Relaxed structures: MgNi2AuN

The amount of As in MgNi2AuN was varied, by putting it in place of one N atom in cells of 30 and 20 atoms. In each cell the atoms and the lattice relaxed.

MgNi2AuN (P4/mmm), relaxed in r2SCAN+rVV10:
{"group": "P4/mmm", "cell": {"a": 3.798, "c": 4.118}, "sites": [["Au", "1c", 0.5, 0.5, 0], ["Mg", "1a", 0, 0, 0], ["N", "1b", 0, 0, 0.5], ["Ni", "2e", 0, 0.5, 0.5]]}

As substituting for N in MgNi2AuN (P4/mmm), 16.7% As, relaxed in r2SCAN:
30
Lattice="3.7819 3.7538 -4.2954 3.8337 -3.8074 -4.2941 -3.9887 0.0193 -8.738" pbc="T T T"
Au 1.752 -1.944 -12.821
Mg 3.684 -0.158 -12.813
Au 1.813 1.776 -12.596
As -0.031 -3.223 -11.034
Ni 5.665 -0.091 -10.86
N -0.247 0.068 -10.835
Ni -1.359 -1.476 -10.728
N 3.715 -0.093 -10.733
Ni 1.736 -0.011 -10.703
Ni 0.016 1.946 -10.658
Au 1.874 -2.02 -8.662
Mg -0.099 -0.069 -8.689
Mg 3.722 -0.082 -8.633
Au 1.845 1.838 -8.591
Ni 3.849 1.81 -6.681
Ni 3.64 -1.911 -6.598
Ni 0.032 -1.963 -6.508
N 0.044 -0.057 -6.535
Ni 1.901 -0.018 -6.535
N 3.786 -0.044 -6.467
Ni -0.147 1.834 -6.484
Ni 5.633 -0.454 -6.439
Ni -1.802 -0.139 -6.295
Au 1.895 1.941 -4.566
Au 1.967 -2.091 -4.491
Mg 0.132 -0.096 -4.417
Mg 3.786 -0.018 -4.272
N 0.033 0.005 -2.395
Ni 1.882 0.691 -2.252
Mg 0.238 -0.263 -0.409

As substituting for N in MgNi2AuN (P4/mmm), 16.7% As, relaxed in PBEsol:
30
Lattice="3.8619 3.756 -4.4238 3.916 -3.7372 -4.3581 -3.7493 0.0964 -8.6467" pbc="T T T"
Ni 1.959 -0.224 -14.971
Mg 3.966 -0.252 -12.874
Au 2.175 1.708 -12.854
Au 1.937 -1.817 -12.704
Ni 5.916 -0.111 -10.994
As 0.251 -3.046 -10.863
Ni 4.08 1.836 -10.939
Ni 0.316 2.076 -10.926
Ni -1.09 -1.302 -10.824
N 3.957 -0.024 -10.811
Ni 1.985 0.121 -10.769
N 0.006 0.228 -10.824
Mg -3.41 -0.181 -9.002
Au 1.981 -2.068 -8.792
Au 2.124 1.948 -8.809
Mg 3.815 -0.072 -8.708
Mg 0.124 0.055 -8.712
Ni 3.99 1.887 -6.822
Ni 3.694 -1.812 -6.689
N 0.257 -0.034 -6.551
N 3.893 0.053 -6.556
Ni 2.059 0.223 -6.555
Ni -1.579 -0.13 -6.514
Ni 0.046 1.851 -6.431
Au 2.07 -2.159 -4.554
Mg 0.334 -0.031 -4.406
Mg 3.746 0.001 -4.35
Au 2.027 2.09 -4.435
N 0.096 0.053 -2.362
Ni 1.897 0.79 -2.192

As substituting for N in MgNi2AuN (P4/mmm), 16.7% As, relaxed in r2SCAN+rVV10:
30
Lattice="3.7701 3.7417 -4.2726 3.825 -3.7979 -4.2708 -3.9731 0.0216 -8.6869" pbc="T T T"
Au 1.746 -1.936 -12.749
Mg 3.681 -0.169 -12.745
Au 1.816 1.758 -12.527
As -0.014 -3.186 -10.967
Ni 5.653 -0.094 -10.804
N -0.245 0.073 -10.776
Ni -1.366 -1.467 -10.671
N 3.706 -0.097 -10.673
Ni 3.806 1.782 -10.739
Ni 1.733 -0.018 -10.64
Ni 0.018 1.952 -10.605
Au 1.866 -2.012 -8.614
Mg -0.102 -0.065 -8.643
Mg 3.713 -0.086 -8.582
Au 1.845 1.828 -8.547
Ni 3.633 -1.905 -6.559
Ni 3.838 1.806 -6.64
N 0.048 -0.059 -6.502
Ni 1.898 -0.025 -6.5
Ni 5.627 -0.439 -6.407
N 3.779 -0.043 -6.426
Ni -0.144 1.825 -6.445
Ni -1.794 -0.139 -6.267
Au 1.964 -2.094 -4.468
Au 1.888 1.938 -4.54
Mg 0.135 -0.097 -4.392
Mg 3.769 -0.02 -4.249
N 0.034 0.006 -2.376
Ni 1.877 0.694 -2.238
Mg 0.244 -0.272 -0.395

As substituting for N in MgNi2AuN (P4/mmm), 16.7% As, relaxed in HSE06:
30
Lattice="3.8701 3.788 -4.334 3.9668 -3.8465 -4.2981 -3.8245 0.0844 -8.5334" pbc="T T T"
Ni 1.967 -0.107 -14.727
Mg 3.918 -0.288 -12.651
Au 1.886 -1.914 -12.594
Au 2.097 1.714 -12.634
Ni 5.945 -0.13 -10.763
As 0.371 -3.141 -10.702
Ni -0.962 -1.387 -10.668
N 0.011 0.233 -10.677
Ni 0.126 2.109 -10.703
N 3.977 -0.103 -10.641
Ni 1.931 0.044 -10.575
Au 1.996 -2.126 -8.671
Mg 3.851 -0.072 -8.601
Mg 0.046 0.027 -8.566
Au 2.03 1.894 -8.549
Ni 4.061 1.861 -6.765
Ni 3.868 -1.88 -6.706
Ni 0.207 -1.98 -6.483
N 0.253 -0.081 -6.463
N 3.963 0.009 -6.47
Ni -1.622 -0.263 -6.36
Ni 2.095 0.05 -6.367
Ni 0.023 1.823 -6.413
Mg 4.098 3.488 -4.682
Au 2.095 -2.126 -4.529
Mg 0.23 -0.074 -4.366
Au 1.935 2.053 -4.355
Mg 3.79 0.018 -4.289
N 0.055 0.052 -2.338
Ni 1.907 0.606 -2.156

As substituting for N in MgNi2AuN (P4/mmm), 25% As, relaxed in r2SCAN:
20
Lattice="4.0367 -3.6016 4.3406 -4.1468 -3.7889 -4.4102 4.1489 3.7129 -4.3423" pbc="T T T"
Ni 2.092 0.024 -6.431
Au 2.053 -2.244 -4.553
Mg 3.96 -0.134 -4.352
Mg 0.734 -0.084 -3.911
Ni 4.651 1.935 -2.403
Ni 2.743 -1.289 -2.267
Ni 1.677 -3.935 -2.229
N -0.203 -3.839 -2.213
Ni -0.163 -1.981 -2.2
N 3.99 0.114 -2.175
As 3.874 -3.266 -2.137
Ni 5.933 -0.082 -2.148
Ni 2.377 1.066 -2.083
Mg 0.706 -0.18 -0.35
Au 6.36 -1.526 -0.056
Au 2.182 -2.368 0.015
Mg 3.945 -0.132 -0.008
Au 2.089 -5.374 0.155
N 3.63 -3.749 2.194
Ni 3.924 -1.917 2.213

As substituting for N in MgNi2AuN (P4/mmm), 25% As, relaxed in PBEsol:
20
Lattice="3.9998 -3.5791 4.3318 -4.0944 -3.7569 -4.4078 4.1148 3.6737 -4.3503" pbc="T T T"
Ni 2.101 0.014 -6.456
Au 2.066 -2.264 -4.563
Mg 3.934 -0.176 -4.356
Au 2.34 2.063 -4.395
Mg 0.732 -0.099 -3.93
Ni 4.586 1.916 -2.405
Ni 2.675 -1.288 -2.268
Ni 1.676 -3.913 -2.237
N -0.181 -3.806 -2.215
As 3.862 -3.218 -2.163
Ni -0.14 -1.96 -2.187
Ni 5.862 -0.103 -2.164
N 3.942 0.095 -2.188
Ni 2.347 1.054 -2.087
Mg 0.713 -0.165 -0.336
Au 2.169 -2.368 0.017
Mg 3.915 -0.156 -0.021
Au 2.135 -5.308 0.132
N 3.592 -3.722 2.188
Ni 3.869 -1.906 2.2

As substituting for N in MgNi2AuN (P4/mmm), 25% As, relaxed in r2SCAN+rVV10:
20
Lattice="4.01 -3.5975 4.3171 -4.1183 -3.7781 -4.3819 4.1249 3.7075 -4.323" pbc="T T T"
Ni 2.09 0.048 -6.416
Au 2.038 -2.247 -4.527
Au 2.322 2.065 -4.385
Mg 3.937 -0.152 -4.323
Mg 0.718 -0.085 -3.909
Ni 4.61 1.942 -2.362
Ni 1.685 -3.94 -2.213
N -0.189 -3.832 -2.197
Ni -0.124 -1.975 -2.182
Ni 2.685 -1.286 -2.246
N 3.956 0.105 -2.166
As 3.857 -3.233 -2.137
Ni 5.89 -0.085 -2.144
Ni 2.348 1.056 -2.082
Mg 0.701 -0.163 -0.333
Au 2.154 -2.354 0.029
Mg 3.922 -0.145 -0.013
Au 2.109 -5.351 0.148
N 3.61 -3.742 2.186
Ni 3.895 -1.917 2.197

As substituting for N in MgNi2AuN (P4/mmm), 25% As, relaxed in HSE06:
20
Lattice="4.0124 -3.6366 4.2905 -4.1512 -3.8425 -4.3459 4.1584 3.7814 -4.2974" pbc="T T T"
Ni 2.074 0.1 -6.408
Au 2.051 -2.308 -4.463
Au 2.376 2.105 -4.368
Mg 3.961 -0.155 -4.302
Au -1.859 -1.755 -4.156
Mg 0.716 -0.097 -3.876
Ni 4.623 1.996 -2.296
Ni 1.683 -3.976 -2.186
N -0.227 -3.892 -2.175
Ni -0.117 -2.01 -2.156
Ni 2.73 -1.268 -2.205
As 3.822 -3.254 -2.14
Ni 5.917 -0.058 -2.13
N 3.969 0.158 -2.148
Ni 2.334 1.056 -2.088
Mg 0.704 -0.144 -0.355
Au 2.138 -2.381 0.046
Mg 3.951 -0.139 -0.001
N 3.594 -3.789 2.168
Ni 3.89 -1.937 2.175
